Relaxed structures: RuCo4Cu

A uniaxial stress strained RuCo4Cu along [100]. Positive strain is tensile. Indices refer to the conventional cell of the ordered crystal (C2/m). The atoms and the rest of the lattice relaxed, so that the only stress is the imposed one.

RuCo4Cu (C2/m), -2.4% uniaxial strain along [100], spin-polarized, relaxed in PBE (VASP):
{"group": "C2/m", "cell": {"a": 8.274, "b": 2.554, "c": 7.148, "beta": 114.8}, "sites": [["Co", "4i", 0.1697, 0.5, 0.834], ["Co", "4i", 0.1701, 0.5, 0.3365], ["Cu", "2c", 0, 0, 0.5], ["Ru", "2a", 0, 0, 0]]}

RuCo4Cu (C2/m), -1.2% uniaxial strain along [100], spin-polarized, relaxed in PBE (VASP):
{"group": "C2/m", "cell": {"a": 8.376, "b": 2.553, "c": 7.12, "beta": 114.94}, "sites": [["Co", "4i", 0.1703, 0.5, 0.8346], ["Co", "4i", 0.1707, 0.5, 0.3369], ["Cu", "2c", 0, 0, 0.5], ["Ru", "2a", 0, 0, 0]]}

RuCo4Cu (C2/m), +1.2% uniaxial strain along [100], spin-polarized, relaxed in PBE (VASP):
{"group": "C2/m", "cell": {"a": 8.579, "b": 2.551, "c": 7.051, "beta": 115.01}, "sites": [["Co", "4i", 0.1719, 0.5, 0.8355], ["Co", "4i", 0.1719, 0.5, 0.3376], ["Cu", "2c", 0, 0, 0.5], ["Ru", "2a", 0, 0, 0]]}

RuCo4Cu (C2/m), +2.4% uniaxial strain along [100], spin-polarized, relaxed in PBE (VASP):
{"group": "C2/m", "cell": {"a": 8.682, "b": 2.552, "c": 7.009, "beta": 114.92}, "sites": [["Co", "4i", 0.1725, 0.5, 0.338], ["Co", "4i", 0.1727, 0.5, 0.8359], ["Cu", "2c", 0, 0, 0.5], ["Ru", "2a", 0, 0, 0]]}

RuCo4Cu (C2/m), +2.4% uniaxial strain along [100], other dimensions held, spin-polarized, relaxed in PBE (VASP):
{"group": "C2/m", "cell": {"a": 8.681, "b": 2.552, "c": 7.118, "beta": 115.53}, "sites": [["Co", "4i", 0.1718, 0.5, 0.8362], ["Co", "4i", 0.1724, 0.5, 0.3375], ["Cu", "2c", 0, 0, 0.5], ["Ru", "2a", 0, 0, 0]]}
